Relaxed structures: Cr2N

A uniaxial stress strained Cr2N along [0001]. Positive strain is tensile. The atoms and the rest of the lattice relaxed, so that the only stress is the imposed one.

Cr2N (P-31m), relaxed in rMS-RPBEl (VASP):
{"group": "P-31m", "cell": {"a": 4.759, "c": 4.396}, "sites": [["Cr", "6k", 0, 0.3261, 0.2527], ["N", "1a", 0, 0, 0], ["N", "2d", "1/3", "2/3", 0.5]]}

Cr2N (P-31m), -0.8% uniaxial strain along [0001], relaxed in r2SCAN (VASP):
{"group": "P-31m", "cell": {"a": 4.778, "c": 4.348}, "sites": [["Cr", "6k", 0, 0.3261, 0.2531], ["N", "1a", 0, 0, 0], ["N", "2d", "1/3", "2/3", 0.5]]}

Cr2N (P-31m), -0.8% uniaxial strain along [0001], relaxed in PBEsol (GPAW):
{"group": "P-31m", "cell": {"a": 4.742, "c": 4.331}, "sites": [["Cr", "6k", 0, 0.3265, 0.2531], ["N", "1a", 0, 0, 0], ["N", "2d", "1/3", "2/3", 0.5]]}

Cr2N (P-31m), -0.8% uniaxial strain along [0001], relaxed in rMS-RPBEl (VASP):
{"group": "P-31m", "cell": {"a": 4.774, "c": 4.36}, "sites": [["Cr", "6k", 0, 0.3262, 0.2529], ["N", "1a", 0, 0, 0], ["N", "2d", "1/3", "2/3", 0.5]]}

Cr2N (P-31m), -1.6% uniaxial strain along [0001], relaxed in r2SCAN (VASP):
{"group": "P-31m", "cell": {"a": 4.792, "c": 4.313}, "sites": [["Cr", "6k", 0, 0.3262, 0.2531], ["N", "1a", 0, 0, 0], ["N", "2d", "1/3", "2/3", 0.5]]}

Cr2N (P-31m), -1.6% uniaxial strain along [0001], relaxed in PBEsol (GPAW):
{"group": "P-31m", "cell": {"a": 4.756, "c": 4.296}, "sites": [["Cr", "6k", 0, 0.3266, 0.2531], ["N", "1a", 0, 0, 0], ["N", "2d", "1/3", "2/3", 0.5]]}

Cr2N (P-31m), -1.6% uniaxial strain along [0001], relaxed in rMS-RPBEl (VASP):
{"group": "P-31m", "cell": {"a": 4.789, "c": 4.325}, "sites": [["Cr", "6k", 0, 0.3263, 0.2529], ["N", "1a", 0, 0, 0], ["N", "2d", "1/3", "2/3", 0.5]]}

Cr2N (P-31m), -2.4% uniaxial strain along [0001], relaxed in r2SCAN (VASP):
{"group": "P-31m", "cell": {"a": 4.806, "c": 4.278}, "sites": [["Cr", "6k", 0, 0.3264, 0.2531], ["N", "1a", 0, 0, 0], ["N", "2d", "1/3", "2/3", 0.5]]}

Cr2N (P-31m), -2.4% uniaxial strain along [0001], relaxed in PBEsol (GPAW):
{"group": "P-31m", "cell": {"a": 4.77, "c": 4.261}, "sites": [["Cr", "6k", 0, 0.3268, 0.2531], ["N", "1a", 0, 0, 0], ["N", "2d", "1/3", "2/3", 0.5]]}

Cr2N (P-31m), -2.4% uniaxial strain along [0001], relaxed in rMS-RPBEl (VASP):
{"group": "P-31m", "cell": {"a": 4.803, "c": 4.29}, "sites": [["Cr", "6k", 0, 0.3264, 0.253], ["N", "1a", 0, 0, 0], ["N", "2d", "1/3", "2/3", 0.5]]}

Cr2N (P-31m), -2.4% uniaxial strain along [0001], other dimensions held, relaxed in r2SCAN (VASP):
{"group": "P-31m", "cell": {"a": 4.762, "c": 4.278}, "sites": [["Cr", "6k", 0, 0.3272, 0.2518], ["N", "1a", 0, 0, 0], ["N", "2d", "1/3", "2/3", 0.5]]}

Cr2N (P-31m), -2.4% uniaxial strain along [0001], other dimensions held, relaxed in PBEsol (GPAW):
{"group": "P-31m", "cell": {"a": 4.728, "c": 4.261}, "sites": [["Cr", "6k", 0, 0.3274, 0.2521], ["N", "1a", 0, 0, 0], ["N", "2d", "1/3", "2/3", 0.5]]}

Cr2N (P-31m), -2.4% uniaxial strain along [0001], other dimensions held, relaxed in rMS-RPBEl (VASP):
{"group": "P-31m", "cell": {"a": 4.759, "c": 4.29}, "sites": [["Cr", "6k", 0, 0.3273, 0.2517], ["N", "1a", 0, 0, 0], ["N", "2d", "1/3", "2/3", 0.5]]}
